Monoclinic IrNi7GeSi7 from first principles

The starting structure is that of NiSi (Pnma), with 1/8 of the Ni replaced by Ir and 1/8 of the Si replaced by Ge in one ordered arrangement.

The geometry is from r2SCAN (our DFT code, 500 eV cutoff) under symmetry constraints. Values from PBEsol (our DFT code), the machine-learned potential MACE-MPA-0 and the hybrid HSE06 (our DFT code) follow a separate relaxation.

Computing times, on virtual CPUs of a shared AMD EPYC server
Method | k-points | One run
r2SCAN (our DFT code) | 6×10×3 | 3.3 min on 1 CPU
r2SCAN (VASP) | 6×10×3 | not given
PBEsol (our DFT code) | 6×10×3 | 2.2 min on 1 CPU
rMS-RPBEl (VASP) | 6×10×3 | not given
r2SCAN+rVV10 (our DFT code) | 6×10×3 | 1.9 min on 1 CPU
HSE06 (our DFT code) | 6×10×3 | 1.8 min on 8 CPUs
MACE-MPA-0 | n/a | under 1 s on 1 CPU
One run is the wall time to compute the 16-atom cell from scratch, at fixed geometry with those k-points, plus any analysis of its bands, orbitals and charges, which differs between methods.

The properties listed below are for a state with no moment on Ni. HSE06 tends to make a metal's bands too wide and its moments too large, so a GGA is often nearer to measurement. The density of states is a broadened average over interpolated bands, and can be 20% or more from the value at the Fermi level itself.

Property | Method and value
Formation energy (eV/atom) | r2SCAN gives −0.480, PBEsol gives −0.579, MACE-MPA-0 gives −0.504, HSE06 gives −0.545
Bulk modulus (GPa) | MACE-MPA-0 gives 162
Density of states within 0.4 eV of E_F (states/eV per atom) | r2SCAN gives 0.26, PBEsol gives 0.28, HSE06 gives 0.19

At 0 K, PBEsol finds no imaginary vibration at the zone centre.

Monoclinic, Pm (No. 6), with a = 5.192 Å, b = 3.358 Å, c = 11.394 Å, β = 90.1°
Si 1a (0.184, 0, 0.7962), 1b (0.316, 1/2, 0.5435), 1a (0.680, 0, 0.9590), 1b (0.824, 1/2, 0.2026), 1a (0.176, 0, 0.2849), 1b (0.322, 1/2, 0.0389), 1a (0.685, 0, 0.4666)
Ni 1a (0.497, 0, 0.6566), 1b (0.488, 1/2, 0.8478), 1a (0.014, 0, 0.5952), 1b (0.994, 1/2, 0.9089), 1a (0.506, 0, 0.1481), 1a (0.007, 0, 0.0932), 1b (0.996, 1/2, 0.4034)
Ge 1b (0.817, 1/2, 0.7107)
Ir 1b (0.497, 1/2, 0.3446)